Relaxed structures: Ca3SiO

The amount of Cr in Ca3SiO was varied, by putting it in place of one Ca atom (10-fold site) in cells of 40 and 10 atoms. In each cell the atoms and the lattice relaxed.

Ca3SiO (Imma), relaxed in PBEsol+U (Quantum ESPRESSO):
{"group": "Imma", "cell": {"a": 6.583, "b": 9.31, "c": 6.604}, "sites": [["Ca", "4e", 0, 0.25, 0.0348], ["Ca", "8g", 0.25, 0.0176, 0.75], ["O", "4a", 0, 0, 0], ["Si", "4e", 0, 0.25, 0.5007]]}

Ca3SiO (Imma), relaxed in r2SCAN+rVV10 (VASP):
{"group": "Imma", "cell": {"a": 6.631, "b": 9.38, "c": 6.654}, "sites": [["Ca", "4e", 0, 0.25, 0.0354], ["Ca", "8g", 0.25, 0.018, 0.75], ["O", "4a", 0, 0, 0], ["Si", "4e", 0, 0.25, 0.5007]]}

Cr substituting for Ca (10-fold site) in Ca3SiO (Imma), 4.17% Cr, spin-polarized, relaxed in r2SCAN (our DFT code):
40
Lattice="-6.6541 0 6.654 -6.5483 0 -6.5487 6.6012 -9.3861 -0.0527" pbc="T T T"
Ca -1.605 -9.381 -4.939
Ca -4.911 -4.498 -4.912
Ca -4.911 -0.311 -4.912
Ca -3.397 -7.037 -3.401
Si -0.017 -7.093 -3.257
O -3.258 -4.692 -3.258
Si -6.594 -2.372 -3.229
Ca -3.102 -2.351 -3.097
Ca 1.664 -9.374 -1.669
Ca -4.938 -9.374 -1.606
Ca -1.637 -9.297 -1.637
Ca -1.637 -4.942 -1.637
Ca -4.881 -4.69 -1.526
Ca -0.172 -2.351 -0.177
Si -3.257 -7.093 -0.018
Si 3.307 -7.008 -0.032
O -0.016 -4.692 -0.016
Ca -6.65 -2.361 -0.001
O -6.599 -9.382 0.055
Ca 0.123 -7.037 0.127
Si -9.883 -2.372 0.06
Si -3.334 -2.384 0.06
O -6.59 -0.004 0.064
O -6.473 -4.671 0.181
Ca -6.351 -7.005 0.308
Ca -1.748 -4.684 1.607
Ca -1.669 -9.381 1.664
Cr -4.964 -4.414 1.69
Ca -4.964 -0.152 1.69
Ca -8.181 -4.684 1.773
Ca -3.578 -7.005 3.072
O -3.456 -4.671 3.198
O -3.329 -9.382 3.325
Si -0.033 -7.008 3.307
Si -6.594 -2.384 3.32
O -3.339 -0.004 3.315
Ca -3.278 -2.361 3.38
Ca -5.047 -4.69 4.906
Ca -1.69 -9.032 4.964
Ca -1.69 -4.868 4.964

Cr substituting for Ca (10-fold site) in Ca3SiO (Imma), 4.17% Cr, spin-polarized, relaxed in PBEsol (our DFT code):
40
Lattice="-6.6004 0 6.6012 -6.4885 0 -6.4898 6.5445 -9.3054 -0.0557" pbc="T T T"
Ca -1.589 -9.302 -4.896
Ca -4.866 -4.447 -4.867
Ca -4.866 -0.323 -4.867
Ca -3.371 -6.975 -3.382
Si -0.02 -7.04 -3.224
O -3.228 -4.65 -3.229
Si -6.536 -2.356 -3.198
Ca -3.065 -2.331 -3.054
Ca 1.65 -9.286 -1.656
Ca -4.895 -9.286 -1.589
Ca -1.622 -9.205 -1.622
Ca -1.622 -4.916 -1.622
Ca -4.835 -4.654 -1.504
Ca -0.179 -2.331 -0.191
Si -3.224 -7.04 -0.021
Si 3.277 -6.946 -0.033
O -0.016 -4.65 -0.016
Ca -6.602 -2.341 -0.012
O -6.545 -9.301 0.055
Ca 0.127 -6.975 0.137
Si -9.797 -2.356 0.064
Si -3.329 -2.394 0.085
O -6.533 -0.004 0.067
O -6.409 -4.628 0.192
Ca -6.281 -6.937 0.329
Ca -1.739 -4.64 1.592
Ca -1.656 -9.302 1.651
Cr -4.922 -4.322 1.678
Ca -4.922 -0.168 1.678
Ca -8.105 -4.64 1.765
Ca -3.564 -6.937 3.027
O -3.436 -4.628 3.164
O -3.3 -9.301 3.301
Si -0.033 -6.946 3.278
Si -6.516 -2.394 3.272
O -3.311 -0.004 3.289
Ca -3.243 -2.341 3.369
Ca -1.678 -8.927 4.923
Ca -1.678 -4.838 4.923
Ca -5.009 -4.654 4.861

Cr substituting for Ca (10-fold site) in Ca3SiO (Imma), 4.17% Cr, spin-polarized, relaxed in HSE06 (our DFT code):
40
Lattice="-6.662 0 6.6611 -6.5683 0 -6.5679 6.6152 -9.39 -0.0466" pbc="T T T"
Ca -1.612 -9.382 -4.948
Ca -4.926 -4.479 -4.926
Ca -4.926 -0.321 -4.926
Ca -3.428 -7.037 -3.422
Si -0.005 -7.085 -3.279
O -3.267 -4.694 -3.266
O -3.284 -0.003 -3.284
Si -6.615 -2.376 -3.238
Ca -3.096 -2.354 -3.102
Ca 1.665 -9.389 -1.672
Ca -4.949 -9.389 -1.612
Ca -1.642 -9.272 -1.642
Ca -1.642 -4.961 -1.642
Ca -4.893 -4.683 -1.539
Ca -0.188 -2.354 -0.182
O 0.012 -9.388 0.012
Si -3.279 -7.085 -0.005
Si 3.321 -7.005 -0.036
O -0.018 -4.694 -0.017
Si -9.9 -2.376 0.047
Ca -6.673 -2.357 -0.007
O 0 -0.003 0
Ca 0.144 -7.037 0.138
Si -3.345 -2.384 0.06
O -6.456 -4.667 0.205
Ca -6.367 -7.019 0.291
Ca -1.745 -4.69 1.608
Ca -1.672 -9.382 1.664
Cr -4.973 -4.443 1.689
Ca -4.973 -0.166 1.689
Ca -8.201 -4.69 1.769
Ca -3.579 -7.019 3.086
O -3.49 -4.667 3.172
O 3.272 -9.388 3.272
Si -0.037 -7.005 3.32
Si -6.601 -2.384 3.317
Ca -3.273 -2.357 3.385
Ca -5.053 -4.683 4.917
Ca -1.689 -9.04 4.973
Ca -1.689 -4.87 4.973

Cr substituting for Ca (10-fold site) in Ca3SiO (Imma), 16.7% Cr, spin-polarized, relaxed in r2SCAN (our DFT code):
10
Lattice="6.4376 0 -0.2163 -3.3274 4.6856 3.327 3.1103 -4.6856 3.1106" pbc="T T T"
Ca 4.774 0.015 1.447
Ca 1.555 -0.301 1.555
Si 6.431 -2.443 2.901
Ca 2.912 2.366 2.912
O 3.193 0.033 3.193
Ca 3.308 -2.32 3.309
Si -0.21 2.242 3.32
Cr 4.665 0.359 4.666
Ca 1.447 0.015 4.774
O 6.138 0.033 6.139

Cr substituting for Ca (10-fold site) in Ca3SiO (Imma), 16.7% Cr, spin-polarized, relaxed in PBEsol (our DFT code):
10
Lattice="6.3609 0 -0.2415 -3.3016 4.6514 3.3012 3.0593 -4.6514 3.0597" pbc="T T T"
Ca 4.71 0.011 1.409
Ca 1.53 -0.325 1.53
Si 6.372 -2.456 2.807
Ca 2.838 2.354 2.839
O 3.151 0.038 3.152
Ca 3.28 -2.298 3.281
Si -0.254 2.195 3.313
Cr 4.589 0.432 4.59
Ca 1.409 0.011 4.71
O 6.027 0.038 6.028

Cr substituting for Ca (10-fold site) in Ca3SiO (Imma), 16.7% Cr, spin-polarized, relaxed in PBEsol+U (Quantum ESPRESSO):
10
Lattice="6.4162 0 -0.2004 -3.3087 4.6574 3.3083 3.1075 -4.6574 3.1079" pbc="T T T"
Ca 4.762 0.018 1.454
Ca 1.554 -0.255 1.554
Si 6.379 -2.382 2.945
Ca 2.946 2.342 2.946
O 3.168 0.021 3.168
Ca 3.269 -2.315 3.269
Si -0.164 2.276 3.271
Cr 4.661 0.255 4.662
Ca 1.453 0.018 4.762
O 6.155 0.021 6.156

Cr substituting for Ca (10-fold site) in Ca3SiO (Imma), 16.7% Cr, spin-polarized, relaxed in r2SCAN+rVV10 (VASP):
10
Lattice="6.4324 0 -0.2179 -3.3255 4.681 3.3251 3.1069 -4.681 3.1072" pbc="T T T"
Ca 4.77 0.014 1.445
Ca 1.553 -0.305 1.554
Si 6.425 -2.441 2.897
Ca 2.904 2.364 2.905
O 3.188 0.033 3.189
Ca 3.309 -2.317 3.31
Si -0.211 2.24 3.318
Cr 4.66 0.366 4.661
Ca 1.444 0.014 4.77
O 6.132 0.033 6.133

Cr substituting for Ca (10-fold site) in Ca3SiO (Imma), 16.7% Cr, spin-polarized, relaxed in HSE06 (our DFT code):
10
Lattice="6.4612 0 -0.1714 -3.3167 4.6906 3.3163 3.1446 -4.6906 3.1449" pbc="T T T"
Ca 4.803 0.023 1.487
Ca 1.572 -0.306 1.572
Si 6.461 -2.411 2.974
Ca 2.954 2.361 2.955
O 3.232 0.033 3.233
Ca 3.335 -2.33 3.335
Si -0.171 2.279 3.316
Cr 4.717 0.296 4.717
Ca 1.486 0.023 4.803
O 6.201 0.033 6.202
